Relaxed structures: HfTi3Ge4

Shear strain was applied to HfTi3Ge4 between [100] and [010]. The strain is the decrease of the right angle between them, in hundredths of a radian. Indices refer to the conventional cell of the ordered crystal (Pmmm). Only the atoms relaxed in the strained cells.

HfTi3Ge4 (Pmmm), relaxed in LDA (SIESTA):
{"group": "Pmmm", "cell": {"a": 3.705, "b": 4.621, "c": 7.436}, "sites": [["Ge", "2r", 0, 0.5, 0.2597], ["Ge", "2s", 0.5, 0, 0.2533], ["Hf", "1f", 0.5, 0.5, 0], ["Ti", "1a", 0, 0, 0], ["Ti", "1c", 0, 0, 0.5], ["Ti", "1h", 0.5, 0.5, 0.5]]}

HfTi3Ge4 (Pmmm), +1.12% shear strain between [100] and [010], relaxed in r2SCAN (VASP):
{"group": "P2/m", "cell": {"a": 3.753, "b": 7.467, "c": 4.77, "beta": 90.64}, "sites": [["Ge", "2j", 0.5, 0.2526, 0], ["Ge", "2k", 0, 0.2593, 0.5], ["Hf", "1g", 0.5, 0, 0.5], ["Ti", "1a", 0, 0, 0], ["Ti", "1b", 0, 0.5, 0], ["Ti", "1h", 0.5, 0.5, 0.5]]}

HfTi3Ge4 (Pmmm), +1.12% shear strain between [100] and [010], relaxed in PBEsol (VASP):
{"group": "P2/m", "cell": {"a": 3.727, "b": 7.48, "c": 4.663, "beta": 90.64}, "sites": [["Ge", "2j", 0.5, 0.253, 0], ["Ge", "2k", 0, 0.26, 0.5], ["Hf", "1g", 0.5, 0, 0.5], ["Ti", "1a", 0, 0, 0], ["Ti", "1b", 0, 0.5, 0], ["Ti", "1h", 0.5, 0.5, 0.5]]}

HfTi3Ge4 (Pmmm), +1.12% shear strain between [100] and [010], relaxed in LDA (SIESTA):
{"group": "P2/m", "cell": {"a": 3.705, "b": 7.436, "c": 4.621, "beta": 90.64}, "sites": [["Ge", "2j", 0.5, 0.2533, 0], ["Ge", "2k", 0, 0.2597, 0.5], ["Hf", "1g", 0.5, 0, 0.5], ["Ti", "1a", 0, 0, 0], ["Ti", "1b", 0, 0.5, 0], ["Ti", "1h", 0.5, 0.5, 0.5]]}

HfTi3Ge4 (Pmmm), +2.25% shear strain between [100] and [010], relaxed in r2SCAN (VASP):
{"group": "P2/m", "cell": {"a": 3.753, "b": 7.467, "c": 4.77, "beta": 91.29}, "sites": [["Ge", "2j", 0.5, 0.2526, 0], ["Ge", "2k", 0, 0.2594, 0.5], ["Hf", "1g", 0.5, 0, 0.5], ["Ti", "1a", 0, 0, 0], ["Ti", "1b", 0, 0.5, 0], ["Ti", "1h", 0.5, 0.5, 0.5]]}

HfTi3Ge4 (Pmmm), +2.25% shear strain between [100] and [010], relaxed in PBEsol (VASP):
{"group": "P2/m", "cell": {"a": 3.728, "b": 7.48, "c": 4.663, "beta": 91.29}, "sites": [["Ge", "2j", 0.5, 0.253, 0], ["Ge", "2k", 0, 0.26, 0.5], ["Hf", "1g", 0.5, 0, 0.5], ["Ti", "1a", 0, 0, 0], ["Ti", "1b", 0, 0.5, 0], ["Ti", "1h", 0.5, 0.5, 0.5]]}

HfTi3Ge4 (Pmmm), +2.25% shear strain between [100] and [010], relaxed in LDA (SIESTA):
{"group": "P2/m", "cell": {"a": 3.705, "b": 7.436, "c": 4.621, "beta": 91.29}, "sites": [["Ge", "2j", 0.5, 0.2533, 0], ["Ge", "2k", 0, 0.2597, 0.5], ["Hf", "1g", 0.5, 0, 0.5], ["Ti", "1a", 0, 0, 0], ["Ti", "1b", 0, 0.5, 0], ["Ti", "1h", 0.5, 0.5, 0.5]]}

HfTi3Ge4 (Pmmm), +3.38% shear strain between [100] and [010], relaxed in r2SCAN (VASP):
{"group": "P2/m", "cell": {"a": 3.754, "b": 7.467, "c": 4.77, "beta": 91.94}, "sites": [["Ge", "2j", 0.5, 0.2526, 0], ["Ge", "2k", 0, 0.2594, 0.5], ["Hf", "1g", 0.5, 0, 0.5], ["Ti", "1a", 0, 0, 0], ["Ti", "1b", 0, 0.5, 0], ["Ti", "1h", 0.5, 0.5, 0.5]]}

HfTi3Ge4 (Pmmm), +3.38% shear strain between [100] and [010], relaxed in PBEsol (VASP):
{"group": "P2/m", "cell": {"a": 3.728, "b": 7.48, "c": 4.664, "beta": 91.94}, "sites": [["Ge", "2j", 0.5, 0.253, 0], ["Ge", "2k", 0, 0.26, 0.5], ["Hf", "1g", 0.5, 0, 0.5], ["Ti", "1a", 0, 0, 0], ["Ti", "1b", 0, 0.5, 0], ["Ti", "1h", 0.5, 0.5, 0.5]]}

HfTi3Ge4 (Pmmm), +3.38% shear strain between [100] and [010], relaxed in LDA (SIESTA):
{"group": "P2/m", "cell": {"a": 3.705, "b": 7.436, "c": 4.621, "beta": 91.94}, "sites": [["Ge", "2j", 0.5, 0.2533, 0], ["Ge", "2k", 0, 0.2597, 0.5], ["Hf", "1g", 0.5, 0, 0.5], ["Ti", "1a", 0, 0, 0], ["Ti", "1b", 0, 0.5, 0], ["Ti", "1h", 0.5, 0.5, 0.5]]}
